Relaxed structures: CsK2InCl6

In CsK2InCl6, one Cl atom in 18 (site 1 of 2) was replaced by F or Se. All runs used one cell of 30 atoms, in which the atoms and the lattice relaxed.

CsK2InCl6 (R3), relaxed in HSE06:
{"group": "R3", "cell": {"a": 7.748, "c": 20.354}, "sites": [["Cl", "9b", 0.0098, 0.7457, 0.4066], ["Cl", "9b", 0.0182, 0.2831, 0.5518], ["Cs", "3a", 0, 0, 0.9988], ["In", "3a", 0, 0, 0.4839], ["K", "3a", 0, 0, 0.2811], ["K", "3a", 0, 0, 0.7953]]}

CsK2InCl6 (R3), relaxed in PBEsol:
{"group": "R3", "cell": {"a": 7.655, "c": 19.989}, "sites": [["Cl", "9b", 0.0097, 0.7438, 0.4055], ["Cl", "9b", 0.0214, 0.2872, 0.5531], ["Cs", "3a", 0, 0, 0.9982], ["In", "3a", 0, 0, 0.4841], ["K", "3a", 0, 0, 0.2808], ["K", "3a", 0, 0, 0.7954]]}

F substituting for Cl (site 1 of 2) in CsK2InCl6 (R3), 1 in 18, relaxed in HSE06:
30
Lattice="-7.6145 -0.0206 -0.1375 -3.8236 -6.7641 -0.3903 0.3542 0.9714 20.4781" pbc="T T T"
Cl -2.693 -3.871 1.275
Cl -5.745 -2.232 1.323
Cl -2.802 -0.395 1.434
K -7.546 -4.514 2.32
In -3.764 -2.238 2.919
Cl -4.939 -4.08 4.211
Cl -1.657 -2.436 4.31
Cl -4.701 -0.398 4.391
K -7.628 -0.137 5.566
Cs -7.676 -4.593 6.518
Cl -3.117 -5.117 7.957
Cl -2.146 -0.4 8.132
Cl -6.654 -1.92 8.229
K -3.837 -2.518 9.483
In -0.26 -0.184 9.806
Cl -5.208 -5.129 10.802
F -1.257 -1.617 10.966
Cl -5.864 -0.352 11.2
K -7.142 -2.972 12.349
Cs -3.077 -0.659 13.278
Cl -6.04 -4.83 14.772
Cl -9.085 -3.122 14.821
Cl -6.03 -1.362 14.96
K -3.245 -5.439 15.944
In -7.064 -3.171 16.418
Cl -8.255 -5.014 17.69
Cl -4.979 -3.405 17.834
Cl -8.015 -1.335 17.875
K -3.332 -1.071 19.25
Cs -10.955 -5.611 19.951

F substituting for Cl (site 1 of 2) in CsK2InCl6 (R3), 1 in 18, relaxed in PBEsol:
30
Lattice="-7.5374 -0.0282 -0.1538 -3.7927 -6.6778 -0.3903 0.4019 0.9514 20.1118" pbc="T T T"
Cl -2.672 -3.818 1.207
Cl -5.721 -2.21 1.253
Cl -2.801 -0.367 1.373
K -7.502 -4.449 2.25
In -3.753 -2.207 2.85
Cl -4.938 -4.044 4.132
Cl -1.661 -2.42 4.253
Cl -4.676 -0.365 4.322
K -7.575 -0.152 5.449
Cs -7.604 -4.568 6.33
Cl -3.063 -5.048 7.763
Cl -6.578 -1.932 8.001
Cl -2.125 -0.371 8.02
K -3.811 -2.502 9.266
In -0.197 -0.194 9.636
Cl -5.027 -5.056 10.689
F -1.18 -1.627 10.816
Cl -5.685 -0.41 10.95
K -6.991 -2.954 12.143
Cs -2.984 -0.669 12.993
Cl -5.955 -4.823 14.506
Cl -8.963 -3.064 14.543
Cl -5.884 -1.355 14.664
K -3.165 -5.37 15.646
In -6.95 -3.136 16.13
Cl -8.175 -4.944 17.409
Cl -4.872 -3.393 17.538
Cl -7.87 -1.279 17.572
K -3.261 -1.049 18.873
Cs -3.288 -5.521 19.722

F substituting for Cl (site 1 of 2) in CsK2InCl6 (R3), 1 in 18, relaxed in r2SCAN:
30
Lattice="-7.5291 -0.0158 -0.1182 -3.7757 -6.742 -0.3783 0.3008 0.9695 20.3017" pbc="T T T"
Cs -11.174 -6.552 -0.47
Cl -2.606 -3.816 1.228
Cl -5.707 -2.281 1.302
Cl -2.838 -0.346 1.384
K -7.462 -4.51 2.389
In -3.716 -2.22 2.883
Cl -4.851 -4.076 4.2
Cl -1.6 -2.396 4.268
Cl -4.647 -0.391 4.385
K -7.527 -0.124 5.546
Cs -7.57 -4.556 6.51
Cl -3.141 -5.053 7.877
Cl -2.144 -0.484 7.992
Cl -6.509 -1.872 8.181
K -3.756 -2.509 9.524
In -0.296 -0.179 9.692
Cl -5.276 -5.114 10.667
F -1.301 -1.629 10.843
Cl -5.863 -0.293 11.166
K -7.108 -2.972 12.24
Cs -3.07 -0.663 13.166
Cl -5.992 -4.814 14.639
Cl -9.055 -3.138 14.708
Cl -6.014 -1.348 14.824
K -3.248 -5.45 15.857
In -7.027 -3.163 16.293
Cl -8.203 -5.007 17.581
Cl -4.938 -3.4 17.7
Cl -7.969 -1.326 17.762
K -3.358 -1.06 19.079

Se substituting for Cl (site 1 of 2) in CsK2InCl6 (R3), 1 in 18, spin-polarized, relaxed in HSE06:
30
Lattice="-7.8214 -0.0271 -0.0043 -3.9338 -6.7136 0.0314 0.0112 -0.1016 20.4601" pbc="T T T"
Cs -0.04 -0.025 0.025
Cl -2.862 -3.962 1.51
Cl -5.946 -2.34 1.496
Cl -2.988 -0.489 1.497
K -7.856 -4.486 2.641
In -3.938 -2.259 3.08
Cl -4.904 -0.35 4.434
Cl -5.119 -4.031 4.455
Cl -1.816 -2.371 4.464
K -3.949 -6.717 5.739
Cs -7.84 -4.526 6.804
Cl -6.722 -1.707 8.194
Cl -2.982 -4.907 8.307
Cl -1.992 -0.092 8.257
K -3.985 -2.191 9.395
In -11.689 -6.714 9.867
Cl -9.484 -6.782 11.207
Cl -4.839 -4.773 11.285
Se -1.041 -1.838 11.344
K -7.689 -4.728 12.691
Cs -3.988 -2.388 13.669
Cl -9.842 -4.71 15.183
Cl -6.896 -2.855 15.208
Cl -6.757 -6.361 15.25
K -7.812 -0.13 16.349
In -7.856 -4.622 16.786
Cl -8.821 -2.712 18.142
Cl -9.036 -6.383 18.174
Cl -5.733 -4.721 18.173
K -3.925 -2.363 19.421

Se substituting for Cl (site 1 of 2) in CsK2InCl6 (R3), 1 in 18, spin-polarized, relaxed in PBEsol:
30
Lattice="-7.7332 -0.0334 -0.0029 -3.8951 -6.6364 0.019 0.0073 -0.0626 20.0471" pbc="T T T"
Cs -0.04 -0.017 0.023
Cl -5.89 -2.319 1.434
Cl -2.956 -0.465 1.431
Cl -2.819 -3.923 1.454
K -7.766 -4.43 2.58
In -3.893 -2.225 3.017
Cl -5.091 -3.977 4.394
Cl -1.774 -2.351 4.394
Cl -4.838 -0.31 4.367
K -3.906 -6.629 5.598
Cs -7.754 -4.467 6.65
Cl -6.638 -1.695 8.002
Cl -2.947 -4.831 8.104
Cl -1.981 -0.1 8.064
K -3.945 -2.163 9.201
In -11.563 -6.633 9.665
Cl -5.475 -0.09 10.989
Cl -4.785 -4.676 11.067
Se -1.063 -1.812 11.119
K -7.605 -4.661 12.423
Cs -3.951 -2.322 13.368
Cl -9.755 -4.615 14.85
Cl -6.696 -6.287 14.935
Cl -6.818 -2.787 14.868
K -7.724 -0.101 16.017
In -7.779 -4.538 16.453
Cl -8.984 -6.273 17.84
Cl -5.659 -4.658 17.83
Cl -8.709 -2.617 17.805
K -3.884 -2.302 19.007

Se substituting for Cl (site 1 of 2) in CsK2InCl6 (R3), 1 in 18, spin-polarized, relaxed in r2SCAN:
30
Lattice="-7.8045 -0.0502 -0.0051 -3.9451 -6.6921 0.0258 0.013 -0.0865 20.1953" pbc="T T T"
Cs -0.049 -0.017 0.02
Cl -2.834 -3.95 1.478
Cl -5.944 -2.372 1.454
Cl -3.007 -0.476 1.455
K -7.844 -4.479 2.647
In -3.937 -2.257 3.039
Cl -5.123 -4.024 4.423
Cl -1.816 -2.36 4.433
Cl -4.904 -0.345 4.393
K -3.96 -6.701 5.637
Cs -7.84 -4.529 6.736
Cl -3.035 -4.879 8.147
Cl -6.661 -1.707 8.052
Cl -1.991 -0.163 8.134
K -3.977 -2.204 9.305
In -11.678 -6.72 9.723
Cl -9.475 -6.768 11.068
Cl -4.839 -4.741 11.136
Se -8.842 -1.881 11.214
K -7.663 -4.738 12.503
Cs -3.997 -2.36 13.501
Cl -9.834 -4.742 14.942
Cl -6.719 -6.335 15.045
Cl -6.935 -2.823 14.965
K -7.782 -0.128 16.176
In -7.857 -4.603 16.553
Cl -5.731 -4.671 17.948
Cl -8.832 -2.693 17.907
Cl -9.032 -6.36 17.959
K -3.92 -2.348 19.163
